Relaxed structures: V4Co5

Films of V4Co5 were cut with (100) or (110) faces. Each has the bulk's composition, and bare surfaces. Indices refer to the conventional cell of the ordered crystal (I4/mmm). On the cubic axes of the simpler crystal in which V and Co aren't told apart, (100) is of the type {110} and (110) is of the type {100}. The in-plane lattice was held at the bulk's, and all atoms relaxed.

The (100) surface of V4Co5 (I4/mmm), 7.6 Å film, relaxed in r2SCAN (VASP):
18
Lattice="7.6312 0 0 0 3.489 0 0 0 19.6135" pbc="T T F"
V 0 0 6.506
Co 2.427 0 6.764
Co 5.204 0 6.764
V 1.372 1.744 7.895
Co 3.816 1.744 7.856
V 6.259 1.744 7.895
Co 2.532 0 9.129
Co 5.099 0 9.129
V 0 0 9.391
V 3.816 1.744 10.223
Co 1.283 1.744 10.484
Co 6.348 1.744 10.484
V 2.444 0 11.718
V 5.188 0 11.718
Co 0 0 11.758
Co 1.389 1.744 12.849
Co 6.242 1.744 12.849
V 3.816 1.744 13.108

The (100) surface of V4Co5 (I4/mmm), 7.6 Å film, relaxed in PBEsol (VASP):
18
Lattice="7.591 0 0 0 3.4747 0 0 0 19.6135" pbc="T T F"
V 0 0 6.542
Co 2.406 0 6.778
Co 5.185 0 6.778
V 1.363 1.737 7.916
Co 3.795 1.737 7.854
V 6.227 1.737 7.916
Co 2.522 0 9.137
Co 5.069 0 9.137
V 0 0 9.394
V 3.795 1.737 10.219
Co 1.273 1.737 10.477
Co 6.318 1.737 10.477
V 2.432 0 11.698
V 5.159 0 11.698
Co 0 0 11.759
Co 1.389 1.737 12.836
Co 6.202 1.737 12.836
V 3.795 1.737 13.072

The (110) surface of V4Co5 (I4/mmm), 10.7 Å film, relaxed in r2SCAN (VASP):
18
Lattice="3.489 0 0 -1.7445 5.3961 0 0 0 21.8756" pbc="T T F"
V 1.744 1.61 6.516
V 0 3.786 6.516
Co 0 0 6.631
Co 1.744 0 8.237
Co 0 1.799 8.255
Co 1.744 3.597 8.255
V 1.744 1.694 9.936
V 0 3.702 9.936
Co 0 0 10.019
Co 1.744 0 11.857
V 0 1.694 11.94
V 1.744 3.702 11.94
Co 0 0 13.638
Co 1.744 1.799 13.621
Co 0 3.597 13.621
Co 1.744 0 15.245
V 0 1.61 15.36
V 1.744 3.786 15.36

The (110) surface of V4Co5 (I4/mmm), 10.7 Å film, relaxed in PBEsol (VASP):
18
Lattice="3.4747 0 0 -1.7374 5.3676 0 0 0 21.8756" pbc="T T F"
V 1.737 1.614 6.546
V 0 3.753 6.546
Co 0 0 6.641
Co 1.737 0 8.242
Co 0 1.788 8.265
Co 1.737 3.579 8.265
V 1.737 1.687 9.944
V 0 3.681 9.944
Co 0 0 10.018
Co 1.737 0 11.857
V 0 1.687 11.931
V 1.737 3.681 11.931
Co 0 0 13.634
Co 1.737 1.788 13.61
Co 0 3.579 13.61
Co 1.737 0 15.235
V 0 1.614 15.33
V 1.737 3.753 15.33
